Relaxed structures: Ga6AlAs5Sb2

In Ga6AlAs5Sb2, one Al atom in 4 was replaced by Ge or Cd. All runs used one cell of 56 atoms, in which the atoms and the lattice relaxed.

Ga6AlAs5Sb2 (R3m), relaxed in r2SCAN:
{"group": "R3m", "cell": {"a": 4.11, "c": 70.505}, "sites": [["Al", "3a", 0, 0, 0.2855], ["As", "3a", 0, 0, 0.1071], ["As", "3a", 0, 0, 0.3946], ["As", "3a", 0, 0, 0.5323], ["As", "3a", 0, 0, 0.682], ["As", "3a", 0, 0, 0.8197], ["Ga", "3a", 0, 0, 0.0043], ["Ga", "3a", 0, 0, 0.142], ["Ga", "3a", 0, 0, 0.4294], ["Ga", "3a", 0, 0, 0.567], ["Ga", "3a", 0, 0, 0.7169], ["Ga", "3a", 0, 0, 0.8546], ["Sb", "3a", 0, 0, 0.2478], ["Sb", "3a", 0, 0, 0.9667]]}

Ga6AlAs5Sb2 (R3m), relaxed in PBEsol:
{"group": "R3m", "cell": {"a": 4.103, "c": 70.343}, "sites": [["Al", "3a", 0, 0, 0.2856], ["As", "3a", 0, 0, 0.1071], ["As", "3a", 0, 0, 0.3946], ["As", "3a", 0, 0, 0.5321], ["As", "3a", 0, 0, 0.6821], ["As", "3a", 0, 0, 0.8196], ["Ga", "3a", 0, 0, 0.0045], ["Ga", "3a", 0, 0, 0.1419], ["Ga", "3a", 0, 0, 0.4295], ["Ga", "3a", 0, 0, 0.5668], ["Ga", "3a", 0, 0, 0.717], ["Ga", "3a", 0, 0, 0.8545], ["Sb", "3a", 0, 0, 0.2479], ["Sb", "3a", 0, 0, 0.9669]]}

Ga6AlAs5Sb2 (R3m), relaxed in HSE06:
{"group": "R3m", "cell": {"a": 4.114, "c": 70.692}, "sites": [["Al", "3a", 0, 0, 0.7145], ["As", "3a", 0, 0, 0.1802], ["As", "3a", 0, 0, 0.3181], ["As", "3a", 0, 0, 0.4676], ["As", "3a", 0, 0, 0.6055], ["As", "3a", 0, 0, 0.8928], ["Ga", "3a", 0, 0, 0.1453], ["Ga", "3a", 0, 0, 0.2832], ["Ga", "3a", 0, 0, 0.4328], ["Ga", "3a", 0, 0, 0.5706], ["Ga", "3a", 0, 0, 0.858], ["Ga", "3a", 0, 0, 0.9959], ["Sb", "3a", 0, 0, 0.0334], ["Sb", "3a", 0, 0, 0.752]]}

Ge substituting for Al in Ga6AlAs5Sb2 (R3m), 1 in 4, relaxed in r2SCAN:
{"group": "R3m", "cell": {"a": 8.247, "c": 70.358}, "sites": [["Al", "9b", 0.169, 0.3381, 0.6183], ["As", "3a", 0, 0, 0.1071], ["As", "3a", 0, 0, 0.3947], ["As", "3a", 0, 0, 0.5318], ["As", "3a", 0, 0, 0.6819], ["As", "3a", 0, 0, 0.8197], ["As", "9b", 0.0002, 0.5001, 0.8195], ["As", "9b", 0.0002, 0.5001, 0.3946], ["As", "9b", 0.0002, 0.5001, 0.6822], ["As", "9b", 0.1667, 0.3335, 0.4405], ["As", "9b", 0.1672, 0.3343, 0.8654], ["Ga", "3a", 0, 0, 0.0049], ["Ga", "3a", 0, 0, 0.142], ["Ga", "3a", 0, 0, 0.4297], ["Ga", "3a", 0, 0, 0.5664], ["Ga", "3a", 0, 0, 0.7172], ["Ga", "3a", 0, 0, 0.8546], ["Ga", "9b", 0.0001, 0.5, 0.8544], ["Ga", "9b", 0.0002, 0.5001, 0.4296], ["Ga", "9b", 0.0016, 0.5008, 0.005], ["Ga", "9b", 0.0018, 0.5009, 0.5667], ["Ga", "9b", 0.1667, 0.3334, 0.0507], ["Ga", "9b", 0.1668, 0.3335, 0.4754], ["Ge", "3a", 0, 0, 0.2858], ["Sb", "3a", 0, 0, 0.2475], ["Sb", "3a", 0, 0, 0.967], ["Sb", "9b", 0.0009, 0.5005, 0.2474], ["Sb", "9b", 0.1696, 0.3393, 0.3002]]}

Ge substituting for Al in Ga6AlAs5Sb2 (R3m), 1 in 4, relaxed in PBEsol:
{"group": "R3m", "cell": {"a": 8.23, "c": 70.194}, "sites": [["Al", "9b", 0.0054, 0.5027, 0.7151], ["As", "3a", 0, 0, 0.1803], ["As", "3a", 0, 0, 0.3181], ["As", "3a", 0, 0, 0.4683], ["As", "3a", 0, 0, 0.6053], ["As", "3a", 0, 0, 0.893], ["As", "9b", 0.0002, 0.5001, 0.8929], ["As", "9b", 0.0013, 0.5006, 0.468], ["As", "9b", 0.1667, 0.3335, 0.6511], ["As", "9b", 0.1668, 0.3335, 0.5139], ["As", "9b", 0.1668, 0.3336, 0.9388], ["Ga", "3a", 0, 0, 0.1453], ["Ga", "3a", 0, 0, 0.2828], ["Ga", "3a", 0, 0, 0.4336], ["Ga", "3a", 0, 0, 0.5703], ["Ga", "3a", 0, 0, 0.858], ["Ga", "3a", 0, 0, 0.9949], ["Ga", "9b", 0.0002, 0.5001, 0.2826], ["Ga", "9b", 0.0003, 0.5001, 0.8579], ["Ga", "9b", 0.1667, 0.3335, 0.4789], ["Ga", "9b", 0.1668, 0.3335, 0.9037], ["Ga", "9b", 0.1673, 0.3346, 0.7666], ["Ga", "9b", 0.1675, 0.3349, 0.3283], ["Ge", "3a", 0, 0, 0.7141], ["Sb", "3a", 0, 0, 0.0328], ["Sb", "3a", 0, 0, 0.7524], ["Sb", "9b", 0.0067, 0.5033, 0.0331], ["Sb", "9b", 0.1672, 0.3343, 0.0859]]}

Ge substituting for Al in Ga6AlAs5Sb2 (R3m), 1 in 4, relaxed in HSE06:
{"group": "R3m", "cell": {"a": 8.242, "c": 70.779}, "sites": [["Al", "9b", 0.0039, 0.5019, 0.7149], ["As", "3a", 0, 0, 0.1804], ["As", "3a", 0, 0, 0.318], ["As", "3a", 0, 0, 0.4678], ["As", "3a", 0, 0, 0.6054], ["As", "3a", 0, 0, 0.8928], ["As", "9b", 0, 0.5, 0.1803], ["As", "9b", 0.0001, 0.5, 0.6054], ["As", "9b", 0.0002, 0.5001, 0.4678], ["As", "9b", 0.1667, 0.3334, 0.2262], ["As", "9b", 0.1667, 0.3335, 0.6513], ["Ga", "3a", 0, 0, 0.1455], ["Ga", "3a", 0, 0, 0.2829], ["Ga", "3a", 0, 0, 0.4333], ["Ga", "3a", 0, 0, 0.5705], ["Ga", "3a", 0, 0, 0.8579], ["Ga", "3a", 0, 0, 0.9954], ["Ga", "9b", 0.0002, 0.5001, 0.5705], ["Ga", "9b", 0.1667, 0.3334, 0.1913], ["Ga", "9b", 0.1667, 0.3334, 0.4788], ["Ga", "9b", 0.1667, 0.3335, 0.6163], ["Ga", "9b", 0.167, 0.3339, 0.3286], ["Ga", "9b", 0.1674, 0.3348, 0.7665], ["Ge", "3a", 0, 0, 0.7142], ["Sb", "3a", 0, 0, 0.0331], ["Sb", "3a", 0, 0, 0.7525], ["Sb", "9b", 0.0064, 0.5032, 0.0331], ["Sb", "9b", 0.1669, 0.3337, 0.0857]]}

Cd substituting for Al in Ga6AlAs5Sb2 (R3m), 1 in 4, spin-polarized, relaxed in r2SCAN:
{"group": "R3m", "cell": {"a": 8.201, "c": 71.013}, "sites": [["Al", "9b", 0.1673, 0.3346, 0.0477], ["As", "3a", 0, 0, 0.181], ["As", "3a", 0, 0, 0.3168], ["As", "3a", 0, 0, 0.4676], ["As", "3a", 0, 0, 0.6053], ["As", "3a", 0, 0, 0.8925], ["As", "9b", 0.0006, 0.5003, 0.1803], ["As", "9b", 0.0008, 0.5004, 0.605], ["As", "9b", 0.1668, 0.3337, 0.6509], ["As", "9b", 0.167, 0.334, 0.2262], ["As", "9b", 0.1684, 0.3367, 0.8017], ["Cd", "3a", 0, 0, 0.7169], ["Ga", "3a", 0, 0, 0.1466], ["Ga", "3a", 0, 0, 0.2823], ["Ga", "3a", 0, 0, 0.4331], ["Ga", "3a", 0, 0, 0.5707], ["Ga", "3a", 0, 0, 0.8579], ["Ga", "3a", 0, 0, 0.9955], ["Ga", "9b", 0.0005, 0.5003, 0.1456], ["Ga", "9b", 0.0007, 0.5003, 0.5704], ["Ga", "9b", 0.0025, 0.5012, 0.995], ["Ga", "9b", 0.167, 0.3339, 0.6162], ["Ga", "9b", 0.1672, 0.3343, 0.1916], ["Ga", "9b", 0.1686, 0.3373, 0.7673], ["Sb", "3a", 0, 0, 0.033], ["Sb", "3a", 0, 0, 0.7548], ["Sb", "9b", 0.0006, 0.5003, 0.7521], ["Sb", "9b", 0.0048, 0.5024, 0.0321]]}

Cd substituting for Al in Ga6AlAs5Sb2 (R3m), 1 in 4, spin-polarized, relaxed in PBEsol:
{"group": "R3m", "cell": {"a": 8.184, "c": 70.873}, "sites": [["Al", "9b", 0.0016, 0.5008, 0.2855], ["As", "3a", 0, 0, 0.1075], ["As", "3a", 0, 0, 0.3946], ["As", "3a", 0, 0, 0.5324], ["As", "3a", 0, 0, 0.6832], ["As", "3a", 0, 0, 0.8189], ["As", "9b", 0.0004, 0.5002, 0.6824], ["As", "9b", 0.0008, 0.5004, 0.1071], ["As", "9b", 0.0034, 0.5017, 0.5316], ["As", "9b", 0.167, 0.3339, 0.153], ["As", "9b", 0.1671, 0.3341, 0.7283], ["Cd", "3a", 0, 0, 0.2831], ["Ga", "3a", 0, 0, 0.0046], ["Ga", "3a", 0, 0, 0.1421], ["Ga", "3a", 0, 0, 0.4293], ["Ga", "3a", 0, 0, 0.5669], ["Ga", "3a", 0, 0, 0.7177], ["Ga", "3a", 0, 0, 0.8534], ["Ga", "9b", 0.0006, 0.5003, 0.7171], ["Ga", "9b", 0.0011, 0.5006, 0.1418], ["Ga", "9b", 0.004, 0.502, 0.566], ["Ga", "9b", 0.1669, 0.3338, 0.1877], ["Ga", "9b", 0.167, 0.334, 0.763], ["Ga", "9b", 0.1679, 0.3358, 0.3384], ["Sb", "3a", 0, 0, 0.2454], ["Sb", "3a", 0, 0, 0.9671], ["Sb", "9b", 0.167, 0.3339, 0.5813], ["Sb", "9b", 0.1685, 0.3369, 0.3013]]}
